Relaxed structures: BiI3

In a sheet of BiI3, every I atom was replaced by Cl or Br. Each began in the structure of BiI3, and the atoms and the in-plane lattice relaxed within its symmetry.

A sheet of BiI3, relaxed in PBEsol (VASP):
8
Lattice="7.5763 0 0 -3.7881 6.5612 0 0 0 16.6165" pbc="T T F"
I 2.601 0 6.506
I -1.301 2.253 6.506
I 2.488 4.309 6.506
Bi 3.788 2.187 8.308
Bi 0 4.374 8.308
I 4.975 0 10.11
I 1.301 2.253 10.11
I -2.488 4.309 10.11

A sheet of BiBr3, relaxed in PBEsol (VASP):
8
Lattice="7.2088 0 0 -3.6044 6.243 0 0 0 16.3652" pbc="T T F"
Br 2.549 0 6.517
Br -1.275 2.208 6.517
Br 2.33 4.035 6.517
Bi 3.604 2.081 8.183
Bi 0 4.162 8.183
Br 4.659 0 9.849
Br 1.275 2.208 9.849
Br -2.33 4.035 9.849
